Relaxed structures: Cu2GaAlSe4

In Cu2GaAlSe4, one Cu atom in 8 (site 2 of 2) was replaced by Mn, Hg or Pb. All runs used one cell of 32 atoms, in which the atoms and the lattice relaxed.

Mn substituting for Cu (site 2 of 2) in Cu2GaAlSe4 (I-4), 1 in 8, spin-polarized, relaxed in PBE (Quantum ESPRESSO):
{"group": "I-4", "cell": {"a": 8.037, "c": 22.544}, "sites": [["Al", "4e", 0, 0, 0.2496], ["Al", "4f", 0, 0.5, 0.0019], ["Cu", "2b", 0, 0, 0.5], ["Cu", "2c", 0, 0.5, 0.25], ["Cu", "2d", 0, 0.5, 0.75], ["Cu", "8g", 0.247, 0.2518, 0.3744], ["Ga", "8g", 0.2466, 0.7522, 0.3731], ["Mn", "2a", 0, 0, 0], ["Se", "8g", 0.0036, 0.2571, 0.9367], ["Se", "8g", 0.0038, 0.2494, 0.4383], ["Se", "8g", 0.0039, 0.7499, 0.1885], ["Se", "8g", 0.007, 0.7509, 0.6891]]}

Hg substituting for Cu (site 2 of 2) in Cu2GaAlSe4 (I-4), 1 in 8, relaxed in PBE (Quantum ESPRESSO):
{"group": "I-4", "cell": {"a": 8.104, "c": 22.623}, "sites": [["Al", "4e", 0, 0, 0.2473], ["Al", "4f", 0, 0.5, 0.0007], ["Cu", "2b", 0, 0, 0.5], ["Cu", "2c", 0, 0.5, 0.25], ["Cu", "2d", 0, 0.5, 0.75], ["Cu", "8g", 0.2405, 0.248, 0.3727], ["Ga", "8g", 0.2421, 0.7536, 0.3721], ["Hg", "2a", 0, 0, 0], ["Se", "8g", 0.0035, 0.25, 0.4389], ["Se", "8g", 0.0037, 0.7483, 0.1879], ["Se", "8g", 0.0048, 0.2709, 0.9309], ["Se", "8g", 0.0052, 0.754, 0.691]]}

Pb substituting for Cu (site 2 of 2) in Cu2GaAlSe4 (I-4), 1 in 8, relaxed in PBE (Quantum ESPRESSO):
{"group": "I-4", "cell": {"a": 8.172, "c": 22.652}, "sites": [["Al", "4e", 0, 0, 0.2462], ["Al", "4f", 0, 0.5, 0.5008], ["Cu", "2b", 0, 0, 0.5], ["Cu", "2c", 0, 0.5, 0.25], ["Cu", "2d", 0, 0.5, 0.75], ["Cu", "8g", 0.2343, 0.2503, 0.3715], ["Ga", "8g", 0.2375, 0.7569, 0.3705], ["Pb", "2a", 0, 0, 0], ["Se", "8g", 0.0025, 0.7474, 0.1881], ["Se", "8g", 0.0035, 0.2508, 0.4397], ["Se", "8g", 0.0047, 0.2846, 0.9251], ["Se", "8g", 0.0076, 0.7563, 0.6923]]}
